Relaxed structures: Li2BiNbO6

Biaxial strain was applied to Li2BiNbO6 in the (10-10) plane. Positive strain is tensile. The atoms and the rest of the lattice relaxed, so that the only stress is the imposed one.

Li2BiNbO6 (R3), -2% biaxial strain in the (10-10) plane, relaxed in PBE (VASP):
10
Lattice="-0.001 4.6373 -3.1011 -2.5868 4.6258 1.5322 2.5878 4.6258 1.5339" pbc="T T T"
O -0.748 5.965 -1.713
O 0.916 8.334 -1.422
O -1.643 8.35 -0.148
Li 0.01 2.953 0.011
Bi -0.009 6.945 -0.033
Li -0.016 10.018 -0.029
O 1.802 5.962 0.168
Nb -2.576 4.624 1.517
O -1.041 5.983 1.497
O 0.719 8.32 1.526

Li2BiNbO6 (R3), -1% biaxial strain in the (10-10) plane, relaxed in PBE (VASP):
10
Lattice="-0.0005 4.6808 -3.0741 -2.6134 4.6749 1.5277 2.6139 4.6749 1.5286" pbc="T T T"
O -0.748 6.024 -1.69
O 0.939 8.418 -1.4
O -1.658 8.427 -0.146
Li 0.004 2.983 0.005
Bi -0.004 7.021 -0.017
Li -0.008 10.125 -0.015
O 1.809 6.023 0.177
Nb -2.608 4.678 1.52
O -1.057 6.034 1.488
O 0.716 8.41 1.524

Li2BiNbO6 (R3), +1% biaxial strain in the (10-10) plane, relaxed in PBE (VASP):
10
Lattice="0.0003 4.7678 -3.0246 -2.6666 4.7731 1.5208 2.6663 4.7731 1.5203" pbc="T T T"
Nb -0.004 4.777 -3.017
O -0.746 6.147 -1.649
O 0.986 8.589 -1.356
O -1.69 8.582 -0.142
Li -0.003 3.033 -0.006
Bi 0.004 7.169 0.016
Li 0.006 10.337 0.014
O 1.827 6.149 0.198
O -1.087 6.138 1.474
O 0.707 8.597 1.518

Li2BiNbO6 (R3), +2% biaxial strain in the (10-10) plane, relaxed in PBE (VASP):
10
Lattice="0.0006 4.8125 -3.0034 -2.6932 4.8216 1.5167 2.6926 4.8216 1.5157" pbc="T T T"
Nb -0.009 4.819 -2.988
O -0.745 6.215 -1.634
O 1.01 8.677 -1.335
O -1.707 8.663 -0.143
Li -0.001 3.041 -0.016
Bi 0.008 7.24 0.03
Li 0.011 10.443 0.026
O 1.838 6.215 0.207
O -1.103 6.197 1.469
O 0.699 8.695 1.512

Li2BiNbO6 (R3), +2% biaxial strain in the (10-10) plane, other dimensions held, relaxed in PBE (VASP):
10
Lattice="0 4.8186 -3.0485 -2.6929 4.8186 1.5242 2.6929 4.8186 1.5242" pbc="T T T"
Nb -0.006 4.821 -3.036
O -0.737 6.216 -1.666
O 1.015 8.677 -1.356
O -1.702 8.669 -0.177
Li 0.002 3.031 -0.016
Bi 0.006 7.238 0.011
Li 0.005 10.459 0.003
O 1.836 6.213 0.207
O -1.107 6.202 1.462
O 0.689 8.686 1.52
